Relaxed structures: Ni2GaAs

In Ni2GaAs, every Ga atom was replaced by Al, Si or In. Each began in the structure of Ni2GaAs, and the atoms and the lattice relaxed within its symmetry.

Ni2SiAs (Pmn21), held on the lattice of Ni2GaAs, relaxed in PBE (VASP):
{"group": "Pmn2_1", "cell": {"a": 3.473, "b": 5.449, "c": 5.848}, "sites": [["As", "2a", 0, 0.9397, 0.42], ["Ni", "2a", 0, 0.2715, 0.6934], ["Ni", "2a", 0, 0.7388, 0.8025], ["Si", "2a", 0, 0.442, 0.0841]]}
